Relaxed structures: Co2ZrSnH6

In Co2ZrSnH6, the spins of the Co atoms were started parallel, alternating in sign from one plane of Co to the next, or absent. Indices refer to the conventional cell of the ordered crystal (Amm2). The atoms, the lattice and the sizes of the moments relaxed in each state.

Co2ZrSnH6 (Amm2), spins ferromagnetic, relaxed in PBE (GPAW):
{"group": "Amm2", "cell": {"a": 4.566, "b": 3.434, "c": 11.26}, "sites": [["Co", "2a", 0, 0, 0.9222], ["Co", "2b", 0.5, 0, 0.0807], ["H", "2a", 0, 0, 0.3937], ["H", "2b", 0.5, 0, 0.5656], ["H", "4c", 0.2706, 0, 0.8317], ["H", "4c", 0.3017, 0, 0.1933], ["Sn", "2a", 0, 0, 0.6096], ["Zr", "2b", 0.5, 0, 0.3781]]}

Co2ZrSnH6 (Amm2), spins alternating (100) planes, relaxed in PBE (GPAW):
{"group": "Amm2", "cell": {"a": 4.566, "b": 3.435, "c": 11.254}, "sites": [["Co", "2a", 0, 0, 0.9221], ["Co", "2b", 0.5, 0, 0.0808], ["H", "2a", 0, 0, 0.3936], ["H", "2b", 0.5, 0, 0.5656], ["H", "4c", 0.2708, 0, 0.8316], ["H", "4c", 0.3014, 0, 0.1934], ["Sn", "2a", 0, 0, 0.6096], ["Zr", "2b", 0.5, 0, 0.378]]}

Co2ZrSnH6 (Amm2), no spin, relaxed in PBE (GPAW):
{"group": "Amm2", "cell": {"a": 4.568, "b": 3.432, "c": 11.259}, "sites": [["Co", "2a", 0, 0, 0.9222], ["Co", "2b", 0.5, 0, 0.0803], ["H", "2a", 0, 0, 0.394], ["H", "2b", 0.5, 0, 0.5657], ["H", "4c", 0.2706, 0, 0.8318], ["H", "4c", 0.3025, 0, 0.1929], ["Sn", "2a", 0, 0, 0.6099], ["Zr", "2b", 0.5, 0, 0.3783]]}
